Crystal record: TbCo4P12 (Im-3)

The starting structure is that of LaFe4P12 (Im-3), with La replaced by Tb, and Fe replaced by Co.

Method
VASP relaxed the atoms and the lattice in PBE, with PBE PAW potentials (P, Co, Tb_3), a 520 eV cutoff, Gaussian smearing of 0.1 eV and 5×5×5 k-points along the computed cell's own vectors. The spins are collinear and spin–orbit coupling is left out, so no moment has an orbital part. An atom's moment is the part within a sphere round it, so the atoms' moments needn't add up to the cell's.

Computing times, on virtual CPUs of a shared server
Method | k-points | Work | Runs | Total CPU time
PBE (VASP) | 5×5×5 | 1 cell of 17 atoms, relaxed | 4 | 48 min
A total includes any relaxation, mostly from another method's geometry, and further runs for band edges, spin states, other properties or references, whose cells and meshes can differ.

The 4f electrons of Tb are frozen in the core, as in Tb³⁺, so no computed moment includes theirs. By Hund's rules the free ion has 9 μB, from spin and orbit together, and a crystal's field can lower that. The PBE formation energy is against the pure elements, each relaxed by the same method, and has no fitted corrections. In a test on known compounds, such values lay typically 0.05 eV per atom from measured enthalpies, and over 0.18 in one case of ten. It doesn't show whether the crystal is stable against other compounds.

Structure
The crystal is cubic, Im-3 (No. 204), with a = 7.795 Å. These and the sites are of the conventional cell, and the computed one has 17 atoms.

Element | Site | Position | Spin moment in PBE, without the 4f electrons of Tb (μB)
P | 24g | 0, 0.3518, 0.1475 | 0.00
Co | 8c | 1/4, 1/4, 1/4 | 0.00
Tb | 2a | 0, 0, 0 | 0.00

Results
Net spin moment of the 17-atom cell, without the 4f electrons of Tb: PBE gives 0.00 μB
Formation energy: PBE gives −0.553 eV/atom
Volume: PBE gives 13.93 Å³ per atom

In PBE the state given has no atom with a moment of 0.1 μB or more, and no gap or one of under 0.1 eV. Its spins started with sizes of 2.5 μB on Co. The crystal was first relaxed from a start with parallel spins, and two other patterns of signs were then tried at that geometry. Both ended with much the same moments as the first. An order that wasn't tried may lie lower. The relaxation kept the symmetry of the atoms and their starting spins. Any distortions of under 0.02 Å were then averaged out.